Relaxed structures from a DFT study of K on Ba's site in BaTiO3 (P4mm)

They can include metastable forms and reference structures, such as a clean host or a free molecule. Learned potentials proposed many of the starting structures, and made any amorphous part.

A periodic cell (Ba11KO36Ti12, charge -1), relaxed in r2SCAN:
60
Lattice="-3.972 -7.944 -4.1134 3.972 -7.944 4.1134 -7.944 3.972 4.1134" pbc="T T T"
Ti -5.945 -5.992 -2.183
O -1.985 -11.915 -2.01
O -3.967 -9.941 -2
O -5.968 -7.94 -1.991
O -1.97 -7.941 -1.992
O -7.943 -5.961 -2.015
O -3.973 -5.943 -2.001
O -1.986 -3.977 -2.008
Ba -3.975 -7.948 -0.033
Ba -7.961 -3.979 -0.034
Ba -3.976 -3.975 -0.031
O -1.997 -13.891 0.101
O -5.953 -9.924 0.122
O -1.986 -9.927 0.119
O -9.92 -5.967 0.094
O -5.955 -5.958 0.119
O -1.986 -5.957 0.119
O -5.955 -1.987 0.111
O -1.994 -1.995 0.102
Ti -9.964 -5.941 1.925
Ti -9.961 -2.008 1.926
Ti -1.978 -1.976 1.932
Ti -5.975 -9.941 1.971
Ti -1.988 -9.946 1.962
Ti -5.969 -5.955 1.964
Ti -1.98 -5.963 1.963
Ti -5.971 -1.974 1.96
O -5.942 -11.92 2.086
O -1.986 -11.909 2.109
O -7.947 -9.919 2.077
O -3.968 -9.93 2.11
O 0.001 -9.933 2.104
O -5.956 -7.947 2.117
O -1.985 -7.939 2.117
O 1.972 -7.946 2.081
O -7.944 -5.958 2.101
O -3.972 -5.957 2.109
O -0.003 -5.957 2.102
O -5.952 -3.975 2.114
O -1.984 -3.966 2.109
O -7.938 -1.99 2.097
O -3.96 -1.987 2.099
O -5.954 -0.01 2.109
Ba -7.949 -7.954 4.079
Ba -3.978 -7.941 4.088
Ba 0.011 -7.942 4.08
Ba -7.946 -3.974 4.084
Ba -3.975 -3.966 4.088
Ba 0.001 -3.97 4.08
Ba -7.948 0.011 4.077
Ba -3.976 0.001 4.086
O -5.95 -9.921 4.21
O -5.962 -5.959 4.221
O -1.983 -5.957 4.226
O -5.961 -1.984 4.219
Ti -5.944 -5.944 6.075
Ti -2.002 -5.93 6.084
Ti -5.937 -1.999 6.075
O -3.97 -5.976 6.188
K -3.975 -3.976 8.173

A periodic cell (Ba11KO36Ti12, charge +1), relaxed in r2SCAN:
60
Lattice="-3.972 -7.944 -4.1134 3.972 -7.944 4.1134 -7.944 3.972 4.1134" pbc="T T T"
K -3.943 -8.012 -4.013
Ti -5.962 -5.961 -2.187
O -3.954 -9.959 -1.992
O -5.945 -7.953 -2.011
O -1.973 -7.937 -2.007
O -7.928 -5.96 -1.976
O -3.951 -5.937 -2.014
Ba -3.991 -11.882 -0.01
Ba -0.032 -11.945 -0.018
Ba -3.992 -7.948 -0.043
Ba -7.912 -3.983 -0.029
Ba -3.997 -3.97 -0.006
O -2.059 -13.811 0.143
O -1.957 -9.913 0.127
O -9.924 -5.966 0.115
O -5.956 -5.978 0.139
O -2.002 -5.956 0.092
O -5.946 -1.961 0.097
O -1.987 -1.969 0.059
O -6.018 -9.935 0.198
Ti -2.063 -5.951 1.928
Ti -9.97 -5.915 1.924
Ti 1.784 -5.772 1.887
Ti -9.978 -2.07 1.902
Ti -1.999 -1.956 1.896
Ti -5.979 -1.945 1.944
Ti -5.771 -9.967 2.029
Ti -1.876 -9.904 1.96
Ti -6.015 -5.958 1.971
O -5.913 -11.919 2.123
O -1.939 -11.865 2.138
O 1.975 -11.891 2.066
O -3.967 -9.911 2.098
O 0.066 -9.809 2.104
O -9.864 -7.923 2.097
O -1.989 -7.937 2.108
O -3.978 -5.995 2.098
O -0.032 -5.983 2.09
O -7.942 -5.941 2.107
O -5.965 -3.977 2.104
O -1.978 -3.977 2.076
O -7.967 -1.969 2.059
O -3.954 -1.979 2.082
O -5.949 0.004 2.091
O -6.069 -8.012 2.156
Ba -3.955 -3.969 4.021
Ba -7.994 0.042 4.04
Ba -3.946 0.003 4.047
Ba -3.936 -7.933 4.076
Ba 0.02 -7.899 4.112
Ba -7.958 -3.961 4.053
O -5.99 -9.945 4.171
O -1.978 -5.931 4.236
O -6.026 -1.914 4.172
O -5.954 -5.92 4.258
Ti -5.886 -6.096 6.095
Ti -1.989 -5.906 6.08
O -3.969 -5.98 6.204
O -5.553 -3.666 6.305
O -4.423 -2.639 6.301

A periodic cell (Ba11KO36Ti12, charge +1), relaxed in r2SCAN:
60
Lattice="-3.972 -7.944 -4.1134 3.972 -7.944 4.1134 -7.944 3.972 4.1134" pbc="T T T"
O -4.096 -6.016 -2.145
O -1.995 -7.972 -2.014
O -2.008 -3.991 -2.032
Ti -6.139 -5.893 -1.793
Ba -4.011 -7.963 -0.007
Ba -0.065 -7.937 -0.029
Ba -8.017 -3.937 -0.002
Ba -3.972 -3.939 -0.018
Ba -0.046 -3.935 -0.049
O -5.959 -9.96 0.139
O -2.01 -9.939 0.11
O -9.915 -6.004 0.117
O -5.985 -5.952 0.083
O -2.046 -5.96 0.054
O -5.95 -1.964 0.077
O -2.001 -1.965 0.076
O -1.027 -14.045 0.779
Ti -9.994 -5.894 1.944
Ti -2.051 -5.921 1.927
Ti -5.904 -1.964 1.922
Ti -9.841 -1.948 1.911
Ti -1.965 -1.898 1.928
Ti -6.059 -9.976 1.985
Ti -2.076 -9.895 1.963
O -5.942 -11.93 2.094
O -3.959 -9.918 2.105
O 0.04 -9.923 2.085
O -1.975 -7.952 2.094
O -5.974 -7.911 2.106
O 1.994 -7.93 2.098
O -7.943 -5.953 2.097
O -3.966 -5.952 2.08
O 0.05 -5.98 2.125
Ti -6.019 -5.948 2.085
O -5.986 -3.971 2.079
O -1.977 -4.005 2.08
O -7.986 -1.987 2.058
O -4.005 -2.02 2.071
O -0.017 -2.013 2.098
O -5.96 -0.002 2.088
O -2.034 -11.935 2.155
O 1.981 -4.062 2.155
O -2.082 -0.065 2.213
Ba -7.949 -7.874 4.085
Ba -3.979 -7.924 4.053
Ba 0.004 -7.924 4.078
Ba -3.966 -3.973 4.054
Ba -0.039 -3.955 4.081
O -5.998 -1.982 4.119
Ba -4.008 -0.02 4.122
O -5.971 -9.917 4.201
O -2 -5.955 4.201
O -5.962 -5.921 4.171
Ti -5.988 -1.981 5.914
Ti -2.096 -5.952 6.043
O 0.008 -5.968 6.136
Ti -6.014 -5.89 6.107
O -3.969 -5.985 6.168
O -3.989 -1.994 6.161
K -3.892 -4.113 8.115

A periodic cell (Ba25KO78Ti26, charge -1), relaxed in r2SCAN:
130
Lattice="11.9159 3.972 0 0 11.9159 -4.1134 3.972 0 12.3402" pbc="T T T"
Ti 5.942 9.932 -2.16
Ti 9.926 9.93 -2.162
Ti 1.951 9.953 -2.195
Ti 9.944 13.92 -2.195
O 1.984 7.947 -2.015
O 5.958 7.948 -2.006
O 3.974 9.935 -2.015
O 7.943 9.934 -2.009
O 11.918 9.932 -2.01
O 1.998 11.918 -1.999
O 5.961 11.918 -2.007
O 9.934 11.919 -2.015
O 7.945 13.906 -2.016
O 11.918 13.892 -2
Ba 3.969 3.97 -0.033
Ba 7.96 3.973 -0.038
Ba 7.947 7.946 -0.032
Ba 11.915 7.927 -0.036
Ba 3.963 7.954 -0.04
Ba 3.968 11.917 -0.038
Ba 7.951 11.923 -0.038
Ba 11.916 11.919 -0.033
O 1.992 1.991 0.094
O 5.959 1.985 0.106
O 1.986 5.961 0.107
O 5.957 5.962 0.109
O 9.925 5.965 0.095
O 1.984 9.936 0.122
O 5.958 9.934 0.117
O 9.933 9.933 0.109
O 9.933 13.905 0.117
Ti 1.958 1.957 1.918
Ti 5.95 1.983 1.947
Ti 1.985 5.945 1.949
Ti 9.953 5.926 1.919
Ti 5.965 5.958 1.952
Ti 1.982 9.93 1.96
Ti 5.955 9.931 1.963
Ti 9.931 9.916 1.952
Ti 9.928 13.897 1.953
O 3.976 1.985 2.098
O 1.986 3.973 2.097
O 5.959 3.974 2.103
O 9.919 3.974 2.115
O 3.977 5.96 2.102
O 7.947 5.959 2.099
O 11.92 5.971 2.114
O 1.989 7.943 2.106
O 5.959 7.947 2.105
O 9.934 7.946 2.1
O 3.976 9.934 2.107
O 7.948 9.932 2.105
O 11.921 9.932 2.105
O 5.959 11.919 2.107
O 9.935 11.914 2.107
O 11.918 13.905 2.11
Ba 3.965 3.965 4.072
Ba 7.943 3.972 4.082
Ba 11.914 3.972 4.071
Ba 3.97 7.948 4.083
Ba 7.945 7.943 4.081
Ba 11.916 7.94 4.08
Ba 3.972 11.916 4.095
Ba 7.943 11.915 4.082
Ba 11.922 11.92 4.089
O 1.984 1.983 4.236
O 5.957 1.986 4.229
O 5.958 5.958 4.223
O 9.933 5.955 4.232
O 5.96 9.928 4.228
O 9.933 9.927 4.225
O 13.902 9.927 4.223
O 9.931 13.901 4.225
O 13.901 13.903 4.227
Ti 5.954 1.988 6.074
Ti 5.952 5.969 6.069
Ti 9.927 5.954 6.068
Ti 13.897 5.957 6.074
Ti 9.92 9.927 6.07
Ti 13.896 9.934 6.067
Ti 5.93 9.954 6.082
Ti 9.929 13.899 6.069
Ti 13.917 13.927 6.078
O 3.976 1.985 6.219
O 7.946 1.986 6.219
O 5.957 3.975 6.218
O 9.932 3.971 6.224
O 13.904 3.973 6.225
O 3.973 5.957 6.215
O 7.946 5.957 6.219
O 11.918 5.956 6.224
O 5.958 7.94 6.22
O 9.933 7.942 6.223
O 13.903 7.946 6.221
O 3.971 9.917 6.194
O 7.949 9.927 6.22
O 11.917 9.927 6.219
O 5.972 11.914 6.195
O 9.93 11.914 6.22
O 13.902 11.912 6.219
O 11.914 13.901 6.221
Ba 3.972 3.97 8.195
Ba 7.936 3.966 8.202
Ba 11.918 3.972 8.204
Ba 7.939 7.942 8.197
Ba 11.922 7.938 8.204
Ba 3.97 7.961 8.188
K 3.969 11.915 8.175
Ba 7.926 11.915 8.191
Ba 11.916 11.915 8.194
O 5.958 1.986 8.343
O 5.956 5.958 8.335
O 9.93 5.958 8.339
O 13.902 5.959 8.343
O 5.963 9.924 8.32
O 9.931 9.929 8.337
O 13.903 9.929 8.335
O 13.895 13.897 8.322
Ti 5.935 1.968 10.195
Ti 13.922 5.939 10.194
Ti 5.954 5.963 10.178
Ti 9.936 5.958 10.183
O 3.973 2 10.31
O 7.949 1.985 10.333
O 5.958 3.978 10.333
O 9.931 3.975 10.335
O 13.89 3.974 10.311
O 7.949 5.961 10.332
O 11.915 5.962 10.336
O 13.903 7.95 10.335

A periodic cell (Ba25KO78Ti26, charge +1), relaxed in r2SCAN:
130
Lattice="11.9159 3.972 0 0 11.9159 -4.1134 3.972 0 12.3402" pbc="T T T"
K 0.051 11.83 -4.001
Ti 1.949 9.937 -2.173
Ti 9.905 10.007 -2.168
Ti 9.938 13.958 -2.202
Ti 5.923 9.928 -2.148
O 1.982 7.915 -2.002
O 5.938 7.926 -2.006
O 3.975 9.922 -2.001
O 7.952 9.905 -2.01
O 11.907 9.926 -2
O 1.998 11.907 -1.993
O 5.967 11.909 -2.009
O 9.928 11.905 -2.025
O 7.957 13.895 -2.027
O 11.914 13.871 -1.994
Ba 3.97 3.97 0.002
Ba 7.96 4 0.004
Ba 3.953 7.94 -0.026
Ba 11.892 7.921 0.007
Ba 7.897 7.979 0.005
Ba 3.967 11.916 -0.039
Ba 7.94 11.928 -0.032
Ba 11.906 11.915 -0.02
O 1.959 1.961 0.062
O 5.97 1.985 0.098
O 1.975 5.943 0.104
O 5.949 5.958 0.116
O 9.835 6.04 0.148
O 1.982 9.925 0.117
O 5.949 9.935 0.111
O 9.921 9.928 0.112
O 9.926 13.902 0.113
Ti 1.936 1.937 1.913
Ti 5.946 1.983 1.941
Ti 1.981 5.921 1.947
Ti 9.916 5.961 1.938
Ti 1.981 9.903 1.945
Ti 9.928 13.892 1.942
Ti 5.957 5.957 1.957
Ti 5.948 9.934 1.954
Ti 9.922 9.922 1.953
O 3.975 1.972 2.074
O 1.982 3.959 2.086
O 5.96 3.963 2.098
O 9.915 3.964 2.103
O 3.965 5.949 2.101
O 7.925 5.958 2.13
O 11.92 5.967 2.103
O 1.986 7.942 2.109
O 5.954 7.945 2.105
O 9.921 7.959 2.131
O 3.971 9.924 2.1
O 7.94 9.935 2.104
O 11.916 9.921 2.098
O 5.957 11.915 2.106
O 9.936 11.921 2.107
O 11.92 13.902 2.109
Ba 3.983 11.894 4.046
Ba 3.963 3.946 4.061
Ba 7.935 3.964 4.083
Ba 11.903 3.965 4.067
Ba 3.99 7.923 4.062
Ba 7.936 7.947 4.092
Ba 11.906 7.93 4.073
Ba 7.964 11.906 4.066
Ba 11.932 11.898 4.066
O 1.976 1.975 4.222
O 5.954 1.98 4.225
O 5.943 5.947 4.226
O 9.918 5.949 4.23
O 5.961 9.932 4.241
O 9.934 9.945 4.228
O 13.905 9.922 4.225
O 9.963 13.907 4.245
O 13.916 13.932 4.281
Ti 5.944 1.982 6.059
Ti 9.915 5.946 6.057
Ti 13.884 5.916 6.058
Ti 5.957 5.966 6.06
Ti 13.905 9.837 6.062
Ti 9.922 9.929 6.06
Ti 5.959 9.958 6.087
Ti 14.005 13.75 6.117
Ti 10.056 13.916 6.078
O 3.962 1.987 6.217
O 7.938 1.984 6.236
O 5.951 3.961 6.223
O 9.931 3.97 6.225
O 13.894 3.972 6.218
O 7.936 5.948 6.217
O 3.962 5.955 6.228
O 11.905 5.96 6.205
O 5.964 7.93 6.227
O 9.927 7.953 6.213
O 13.894 7.952 6.203
O 3.994 9.899 6.22
O 7.966 9.938 6.223
O 11.928 9.943 6.218
O 6.005 11.9 6.234
O 9.973 11.949 6.227
O 13.909 11.933 6.215
O 11.983 14.018 6.233
Ba 11.848 7.982 8.146
Ba 3.988 3.975 8.17
Ba 7.933 3.961 8.182
Ba 11.906 3.967 8.155
Ba 4.001 7.938 8.213
Ba 7.923 7.934 8.192
Ba 7.953 11.885 8.223
Ba 11.906 11.912 8.212
O 9.901 5.95 8.342
O 13.831 6.022 8.292
O 5.977 9.901 8.349
O 9.922 9.931 8.348
O 13.897 9.931 8.332
O 13.905 13.905 8.298
O 5.901 1.96 8.418
O 5.947 5.925 8.365
Ti 13.682 6.143 10.118
Ti 5.902 5.958 10.205
Ti 9.839 5.95 10.177
Ti 6.159 1.931 10.254
O 7.96 1.987 10.326
O 9.915 3.963 10.344
O 7.918 5.904 10.344
O 11.86 5.922 10.327
O 13.956 7.95 10.332
O 5.834 3.875 10.368
O 14.262 4.245 10.418
O 15.392 5.254 10.431

A periodic cell (Ba11KO36Ti12, charge +1), relaxed in HSE06:
60
Lattice="-3.972 -7.944 -4.1134 3.972 -7.944 4.1134 -7.944 3.972 4.1134" pbc="T T T"
K -3.976 -8.028 -4.009
Ti -5.987 -5.955 -2.185
O -3.895 -9.964 -1.977
O -5.946 -7.945 -1.993
O -1.951 -7.929 -2.005
O -7.922 -5.953 -1.966
O -3.92 -5.93 -2.013
Ba -3.99 -7.931 -0.061
Ba -7.904 -3.977 -0.025
Ba -4.011 -3.967 -0.022
O -9.911 -5.98 0.135
O -1.997 -5.951 0.1
O -5.934 -1.96 0.123
O -2.004 -1.983 0.099
O -2.063 -13.809 0.182
O -6.013 -9.95 0.23
O -1.934 -9.914 0.151
O -5.942 -5.981 0.16
Ti 1.764 -5.774 1.846
Ti -1.843 -9.893 1.944
Ti -9.996 -5.923 1.907
Ti -2.069 -5.946 1.894
Ti -10.011 -2.082 1.877
Ti -2.058 -1.962 1.89
Ti -6.036 -1.872 1.933
Ti -5.721 -9.915 2.02
Ti -6.033 -5.888 1.962
O -5.899 -11.935 2.135
O -1.931 -11.863 2.139
O 1.991 -11.875 2.066
O -3.944 -9.91 2.097
O 0.07 -9.815 2.105
O -9.837 -7.946 2.109
O -1.965 -7.937 2.106
O -3.939 -5.999 2.108
O -0.039 -5.954 2.093
O -7.9 -5.95 2.121
O -5.942 -4.02 2.11
O -1.975 -3.967 2.079
O -7.934 -1.971 2.054
O -3.917 -1.974 2.095
O -5.943 -0.024 2.09
O -6.057 -8.068 2.169
Ba -7.954 -3.954 4.027
Ba -3.959 -3.963 4.006
Ba -3.94 0.034 4.042
Ba -8.002 0.055 4.023
Ba -7.954 -7.959 4.098
Ba -3.924 -7.917 4.058
Ba 0.002 -7.887 4.1
Ba -0.024 -3.927 4.082
O -5.984 -9.954 4.184
O -6.03 -1.905 4.168
O -5.94 -5.939 4.26
O -1.97 -5.921 4.282
Ti -5.875 -6.098 6.06
Ti -1.994 -5.836 6.08
O -3.974 -5.975 6.204
O -5.712 -3.726 6.271
O -4.573 -2.811 6.28

A periodic cell (Ba11KO36Ti12, charge -1), relaxed in HSE06:
60
Lattice="-3.972 -7.944 -4.1134 3.972 -7.944 4.1134 -7.944 3.972 4.1134" pbc="T T T"
Ti -5.947 -5.994 -2.202
O -1.984 -11.915 -1.999
O -3.962 -9.946 -1.989
O -5.973 -7.937 -1.988
O -1.966 -7.942 -1.983
O -7.938 -5.961 -2.008
O -3.97 -5.942 -1.989
O -1.982 -3.975 -1.998
Ba -3.983 -7.947 -0.054
Ba -7.965 -3.976 -0.053
Ba -3.976 -3.974 -0.049
O -1.999 -13.888 0.129
O -1.988 -9.926 0.148
O -9.917 -5.97 0.123
O -5.957 -5.958 0.148
O -1.986 -5.962 0.147
O -5.956 -1.986 0.139
O -1.996 -1.998 0.129
O -5.953 -9.923 0.152
Ti -1.991 -9.948 1.944
Ti -5.972 -5.956 1.945
Ti -1.983 -5.963 1.943
Ti -9.968 -5.942 1.906
Ti -9.968 -2.007 1.907
Ti -5.976 -1.974 1.94
Ti -1.981 -1.976 1.911
Ti -5.983 -9.943 1.951
O -5.936 -11.92 2.082
O -1.986 -11.908 2.111
O -7.946 -9.912 2.077
O -3.966 -9.929 2.113
O 0.003 -9.929 2.116
O -5.955 -7.946 2.118
O -1.985 -7.937 2.116
O 1.97 -7.944 2.082
O -7.936 -5.957 2.105
O -3.968 -5.959 2.112
O -0.001 -5.959 2.112
O -5.951 -3.974 2.115
O -1.98 -3.965 2.109
O -7.932 -1.992 2.103
O -3.958 -1.984 2.104
O -5.952 -0.011 2.113
Ba -7.941 -7.949 4.067
Ba -3.98 -7.938 4.072
Ba 0.005 -7.939 4.062
Ba -7.94 -3.974 4.069
Ba -3.97 -3.968 4.067
Ba -0.008 -3.975 4.063
Ba -7.945 0.005 4.059
Ba -3.981 0 4.068
O -5.946 -9.919 4.239
O -5.959 -5.957 4.25
O -5.957 -1.986 4.248
O -1.983 -5.958 4.252
Ti -5.947 -5.944 6.054
Ti -2.007 -5.929 6.058
Ti -5.942 -2.002 6.053
O -3.967 -5.981 6.189
K -3.976 -3.975 8.161

A periodic cell (Ba11KO36Ti12, net moment 1 μB), relaxed in HSE06:
60
Lattice="-3.972 -7.944 -4.1134 3.972 -7.944 4.1134 -7.944 3.972 4.1134" pbc="T T T"
Ti -6.085 -5.978 -2.219
O -1.979 -11.914 -2.011
O -3.961 -9.948 -1.995
O -5.915 -7.922 -1.995
O -2.009 -7.941 -1.997
O -7.903 -5.961 -2.007
O -3.955 -5.976 -2.01
O -2.047 -4.073 -2.009
Ba -7.945 -3.986 -0.061
Ba -3.996 -7.961 -0.002
Ba -3.971 -3.975 -0.001
O -2.025 -13.887 0.095
O -1.967 -9.932 0.137
O -9.923 -5.966 0.127
O -5.95 -5.955 0.148
O -5.932 -1.991 0.134
O -1.985 -2.002 0.132
O -5.952 -9.916 0.162
O -1.978 -5.964 0.155
Ti -2.034 -9.936 1.932
Ti -6.016 -5.975 1.942
Ti -2.031 -5.965 1.94
Ti -9.992 -5.918 1.905
Ti -9.803 -1.985 1.875
Ti -5.889 -1.975 1.926
Ti -1.948 -1.977 1.907
Ti -6.068 -9.969 1.974
O -1.906 -11.956 2.109
O -5.935 -11.927 2.086
O -3.883 -9.952 2.107
O -7.911 -9.909 2.094
O 0.052 -9.934 2.123
O 1.979 -7.973 2.08
O -5.936 -7.922 2.123
O -1.96 -7.942 2.116
O -7.923 -5.942 2.1
O -3.931 -5.949 2.114
O 0.029 -5.949 2.111
O -5.941 -3.952 2.122
O -1.973 -3.945 2.111
O -7.954 -2.001 2.09
O -3.966 -1.968 2.1
O -5.949 -0.021 2.118
Ba -7.959 -7.944 4.055
Ba -3.971 -7.928 4.05
Ba -0.011 -7.928 4.06
Ba -7.959 -3.96 4.062
Ba -3.994 -3.955 4.068
Ba -0.044 -3.958 4.07
Ba -7.96 0.002 4.055
Ba -3.983 0 4.078
O -5.901 -9.929 4.186
O -5.962 -5.962 4.254
O -1.987 -5.959 4.257
O -5.96 -1.978 4.267
Ti -6.031 -5.867 6.055
Ti -2.108 -5.936 6.062
Ti -6.023 -1.943 6.073
O -3.943 -6.008 6.194
K -3.994 -3.959 8.16

A periodic cell (Ba11KO36Ti12, charge +1), relaxed in DD-RSH-CAM:
60
Lattice="-3.972 -7.944 -4.1134 3.972 -7.944 4.1134 -7.944 3.972 4.1134" pbc="T T T"
K -3.977 -8.021 -4.025
Ti -5.988 -5.955 -2.187
O -3.899 -9.958 -1.988
O -5.948 -7.946 -2
O -1.952 -7.933 -2.012
O -7.921 -5.955 -1.957
O -3.919 -5.938 -2.022
Ba -3.988 -7.938 -0.074
Ba -7.893 -3.982 -0.019
Ba -4.011 -3.968 -0.022
O -9.91 -5.979 0.132
O -2.002 -5.956 0.107
O -5.932 -1.958 0.136
O -2.004 -1.982 0.09
O -2.072 -13.807 0.194
O -1.933 -9.916 0.167
O -5.94 -5.989 0.173
O -6.002 -9.949 0.263
Ti 1.749 -5.766 1.833
Ti -1.848 -9.897 1.947
Ti -9.992 -5.918 1.894
Ti -2.068 -5.947 1.889
Ti -10.006 -2.084 1.869
Ti -2.05 -1.963 1.871
Ti -6.029 -1.878 1.939
Ti -5.702 -9.919 2.037
Ti -6.025 -5.9 1.965
O -5.894 -11.929 2.145
O -1.927 -11.866 2.143
O 1.989 -11.886 2.062
O -3.924 -9.91 2.11
O 0.072 -9.828 2.103
O -9.855 -7.941 2.097
O -1.963 -7.929 2.107
O -7.906 -5.959 2.115
O -3.94 -5.995 2.106
O -0.049 -5.94 2.086
O -5.943 -4.026 2.111
O -1.982 -3.956 2.071
O -7.934 -1.977 2.053
O -3.916 -1.974 2.095
O -5.944 -0.026 2.09
O -6.039 -8.065 2.177
Ba -7.954 -3.964 4.021
Ba -3.955 -3.963 4.012
Ba -3.933 0.024 4.037
Ba -8.001 0.057 4.017
Ba -7.962 -7.964 4.088
Ba -3.922 -7.902 4.069
Ba 0.002 -7.887 4.1
Ba -0.028 -3.928 4.079
O -5.976 -9.956 4.186
O -6.042 -1.9 4.165
O -5.944 -5.941 4.268
O -1.968 -5.917 4.303
Ti -5.883 -6.113 6.056
Ti -1.991 -5.838 6.09
O -3.979 -5.97 6.208
O -5.725 -3.702 6.26
O -4.594 -2.782 6.274

A periodic cell (Ba11KO36Ti12, charge -1), relaxed in DD-RSH-CAM:
60
Lattice="-3.972 -7.944 -4.1134 3.972 -7.944 4.1134 -7.944 3.972 4.1134" pbc="T T T"
Ti -5.949 -5.993 -2.207
O -1.985 -11.916 -2.004
O -3.961 -9.946 -1.992
O -5.972 -7.936 -1.989
O -1.968 -7.942 -1.988
O -7.938 -5.961 -2.005
O -3.969 -5.942 -1.991
O -1.984 -3.975 -2.002
Ba -3.981 -7.947 -0.055
Ba -7.963 -3.976 -0.057
Ba -3.973 -3.974 -0.049
O -2 -13.887 0.137
O -9.916 -5.972 0.131
O -5.955 -1.986 0.148
O -1.997 -1.999 0.136
O -5.951 -9.923 0.161
O -1.988 -9.926 0.158
O -5.955 -5.959 0.158
O -1.986 -5.962 0.157
Ti -5.986 -9.946 1.946
Ti -1.994 -9.947 1.94
Ti -5.972 -5.958 1.941
Ti -1.985 -5.962 1.939
Ti -9.968 -5.943 1.903
Ti -9.969 -2.008 1.904
Ti -5.976 -1.977 1.934
Ti -1.982 -1.974 1.906
O -5.934 -11.922 2.081
O -1.983 -11.905 2.112
O -7.946 -9.91 2.073
O -3.966 -9.929 2.116
O 0.003 -9.928 2.115
O -5.955 -7.947 2.12
O -1.983 -7.935 2.118
O 1.966 -7.945 2.075
O -7.933 -5.956 2.104
O -3.967 -5.958 2.115
O -0.001 -5.959 2.112
O -5.95 -3.976 2.117
O -1.977 -3.964 2.11
O -7.93 -1.992 2.101
O -3.957 -1.984 2.105
O -5.953 -0.013 2.115
Ba -7.948 -7.95 4.062
Ba -3.977 -7.937 4.071
Ba 0.009 -7.938 4.062
Ba -7.946 -3.973 4.063
Ba -3.965 -3.967 4.067
Ba -0.006 -3.974 4.063
Ba -7.951 0.006 4.054
Ba -3.977 -0.001 4.065
O -5.946 -9.919 4.248
O -5.96 -5.957 4.259
O -1.981 -5.958 4.26
O -5.957 -1.986 4.257
Ti -5.943 -2.003 6.05
Ti -5.948 -5.943 6.051
Ti -2.01 -5.931 6.052
O -3.967 -5.982 6.185
K -3.98 -3.975 8.15

A periodic cell (Ba11KO36Ti12, net moment 1 μB), relaxed in DD-RSH-CAM:
60
Lattice="-3.972 -7.944 -4.1134 3.972 -7.944 4.1134 -7.944 3.972 4.1134" pbc="T T T"
Ti -6.107 -5.981 -2.222
O -1.982 -11.912 -2.009
O -3.966 -9.94 -2
O -5.931 -7.923 -2
O -2.002 -7.941 -2.001
O -7.916 -5.959 -2.008
O -3.963 -5.983 -2.014
O -2.038 -4.081 -2.012
Ba -7.943 -3.986 -0.062
Ba -3.995 -7.962 0
Ba -3.966 -3.977 -0.005
O -2.037 -13.888 0.102
O -1.968 -9.933 0.146
O -9.924 -5.964 0.134
O -5.929 -1.993 0.137
O -1.987 -1.999 0.133
O -5.955 -9.915 0.18
O -5.955 -5.957 0.156
O -1.976 -5.963 0.16
Ti -2.028 -9.94 1.93
Ti -6.009 -5.973 1.941
Ti -2.018 -5.965 1.936
Ti -9.988 -5.915 1.903
Ti -9.78 -1.984 1.872
Ti -5.883 -1.974 1.919
Ti -1.947 -1.97 1.897
Ti -6.062 -9.97 1.979
O -1.915 -11.964 2.106
O -5.942 -11.926 2.088
O -3.882 -9.953 2.107
O -7.917 -9.908 2.102
O 0.051 -9.939 2.12
O 1.974 -7.972 2.079
O -5.94 -7.921 2.125
O -1.963 -7.942 2.113
O -7.919 -5.943 2.1
O -3.93 -5.949 2.108
O 0.023 -5.948 2.11
O -5.94 -3.954 2.119
O -1.976 -3.942 2.106
O -7.948 -2.003 2.085
O -3.973 -1.97 2.095
O -5.952 -0.024 2.113
Ba -3.969 -7.924 4.041
Ba -0.015 -7.928 4.049
Ba -7.958 -7.942 4.054
Ba -7.954 -3.963 4.065
Ba -3.991 -3.955 4.064
Ba -0.045 -3.953 4.06
Ba -7.951 0.004 4.059
Ba -3.987 -0.002 4.084
O -5.893 -9.93 4.19
O -5.963 -5.961 4.265
O -1.992 -5.955 4.269
O -5.959 -1.978 4.28
Ti -6.02 -5.87 6.054
Ti -2.107 -5.932 6.061
Ti -6.012 -1.95 6.075
O -3.946 -6.002 6.195
K -3.993 -3.959 8.157

A periodic cell (Ba11KO36Ti12, charge +1), relaxed in r2SCAN:
60
Lattice="-3.972 -7.944 -4.1134 3.972 -7.944 4.1134 -7.944 3.972 4.1134" pbc="T T T"
K -3.954 -8.028 -3.99
Ti -5.973 -5.961 -2.183
O -3.93 -9.961 -1.982
O -5.94 -7.942 -2.008
O -1.96 -7.933 -2.003
O -7.921 -5.953 -1.98
O -3.939 -5.933 -2.021
Ba -0.009 -11.925 -0.009
Ba -3.986 -7.934 -0.049
Ba -7.916 -3.973 -0.015
Ba -3.997 -3.967 -0.019
O -2.053 -13.814 0.138
O -1.952 -9.91 0.128
O -9.914 -5.968 0.112
O -5.951 -5.977 0.134
O -1.995 -5.949 0.081
O -5.937 -1.96 0.095
O -1.989 -1.976 0.072
O -6.022 -9.939 0.199
Ti -9.982 -5.907 1.923
Ti -2.066 -5.95 1.918
Ti 1.786 -5.782 1.896
Ti -9.993 -2.062 1.901
Ti -2.023 -1.961 1.9
Ti -6.006 -1.902 1.945
Ti -5.754 -9.931 2.029
Ti -1.868 -9.9 1.962
Ti -6.022 -5.91 1.971
O -5.909 -11.919 2.126
O -1.939 -11.866 2.13
O 1.99 -11.889 2.069
O -3.947 -9.905 2.094
O 0.075 -9.813 2.103
O -9.838 -7.936 2.109
O -1.977 -7.931 2.107
O -3.97 -5.998 2.096
O -0.04 -5.96 2.093
O -7.932 -5.945 2.112
O -5.947 -3.997 2.099
O -1.98 -3.969 2.078
O -7.939 -1.97 2.057
O -3.934 -1.975 2.082
O -5.941 -0.008 2.087
O -6.068 -8.038 2.151
Ba -3.96 -3.966 4.011
Ba -3.95 0.023 4.05
Ba -7.985 0.051 4.043
Ba -3.944 -7.925 4.08
Ba 0.012 -7.894 4.11
Ba -7.948 -3.947 4.051
Ba -0.024 -3.931 4.096
O -5.989 -9.948 4.169
O -5.945 -5.932 4.246
O -1.978 -5.926 4.242
O -6.007 -1.917 4.178
Ti -5.878 -6.075 6.087
Ti -1.989 -5.865 6.089
O -3.959 -5.966 6.202
O -5.695 -3.764 6.289
O -4.525 -2.816 6.306
